Relaxed structures: LiNbO3

A uniaxial stress strained LiNbO3 along [0001]. Positive strain is tensile. The atoms and the rest of the lattice relaxed, so that the only stress is the imposed one.

LiNbO3 (R3c), relaxed in optPBE-vdW (VASP):
{"group": "R3c", "cell": {"a": 5.177, "c": 14.014}, "sites": [["Li", "6a", 0, 0, 0.0009], ["Nb", "6a", 0, 0, 0.282], ["O", "18b", 0.0092, 0.377, 0.0521]]}

LiNbO3 (R3c), -1.2% uniaxial strain along [0001], relaxed in r2SCAN (our DFT code):
{"group": "R3c", "cell": {"a": 5.154, "c": 13.719}, "sites": [["Li", "6a", 0, 0, 0.4992], ["Nb", "6a", 0, 0, 0.218], ["O", "18b", 0.045, 0.3439, 0.2812]]}

LiNbO3 (R3c), -1.2% uniaxial strain along [0001], relaxed in PBEsol (our DFT code):
{"group": "R3c", "cell": {"a": 5.151, "c": 13.659}, "sites": [["Li", "6a", 0, 0, 0.0013], ["Nb", "6a", 0, 0, 0.2827], ["O", "18b", 0.0109, 0.3801, 0.0517]]}

LiNbO3 (R3c), -1.2% uniaxial strain along [0001], relaxed in optPBE-vdW (VASP):
{"group": "R3c", "cell": {"a": 5.193, "c": 13.847}, "sites": [["Li", "6a", 0, 0, 0.4983], ["Nb", "6a", 0, 0, 0.2181], ["O", "18b", 0.0439, 0.3428, 0.2814]]}

LiNbO3 (R3c), +1.2% uniaxial strain along [0001], relaxed in r2SCAN (our DFT code):
{"group": "R3c", "cell": {"a": 5.122, "c": 14.052}, "sites": [["Li", "6a", 0, 0, 0.4994], ["Nb", "6a", 0, 0, 0.2821], ["O", "18b", 0.0099, 0.3779, 0.0526]]}

LiNbO3 (R3c), +1.2% uniaxial strain along [0001], relaxed in PBEsol (our DFT code):
{"group": "R3c", "cell": {"a": 5.118, "c": 13.991}, "sites": [["Li", "6a", 0, 0, 0.4998], ["Nb", "6a", 0, 0, 0.2829], ["O", "18b", 0.0104, 0.3798, 0.0522]]}

LiNbO3 (R3c), +1.2% uniaxial strain along [0001], relaxed in optPBE-vdW (VASP):
{"group": "R3c", "cell": {"a": 5.162, "c": 14.184}, "sites": [["Li", "6a", 0, 0, 0.4998], ["Nb", "6a", 0, 0, 0.2181], ["O", "18b", 0.0435, 0.3423, 0.281]]}

LiNbO3 (R3c), +2.4% uniaxial strain along [0001], relaxed in r2SCAN (our DFT code):
{"group": "R3c", "cell": {"a": 5.107, "c": 14.219}, "sites": [["Li", "6a", 0, 0, 0.4988], ["Nb", "6a", 0, 0, 0.2821], ["O", "18b", 0.0097, 0.3777, 0.0528]]}

LiNbO3 (R3c), +2.4% uniaxial strain along [0001], relaxed in PBEsol (our DFT code):
{"group": "R3c", "cell": {"a": 5.103, "c": 14.157}, "sites": [["Li", "6a", 0, 0, 0.0009], ["Nb", "6a", 0, 0, 0.217], ["O", "18b", 0.0464, 0.3435, 0.2809]]}

LiNbO3 (R3c), +2.4% uniaxial strain along [0001], relaxed in optPBE-vdW (VASP):
{"group": "R3c", "cell": {"a": 5.148, "c": 14.352}, "sites": [["Li", "6a", 0, 0, 0.0004], ["Nb", "6a", 0, 0, 0.2181], ["O", "18b", 0.0432, 0.3421, 0.2807]]}

LiNbO3 (R3c), +2.4% uniaxial strain along [0001], other dimensions held, relaxed in r2SCAN (our DFT code):
{"group": "R3c", "cell": {"a": 5.138, "c": 14.219}, "sites": [["Li", "6a", 0, 0, 0.001], ["Nb", "6a", 0, 0, 0.2181], ["O", "18b", 0.0465, 0.3424, 0.2806]]}

LiNbO3 (R3c), +2.4% uniaxial strain along [0001], other dimensions held, relaxed in PBEsol (our DFT code):
{"group": "R3c", "cell": {"a": 5.135, "c": 14.157}, "sites": [["Li", "6a", 0, 0, 0.4993], ["Nb", "6a", 0, 0, 0.2828], ["O", "18b", 0.0096, 0.3822, 0.0524]]}

LiNbO3 (R3c), +2.4% uniaxial strain along [0001], other dimensions held, relaxed in optPBE-vdW (VASP):
{"group": "R3c", "cell": {"a": 5.177, "c": 14.352}, "sites": [["Li", "6a", 0, 0, 0.4999], ["Nb", "6a", 0, 0, 0.2816], ["O", "18b", 0.0081, 0.3784, 0.0526]]}
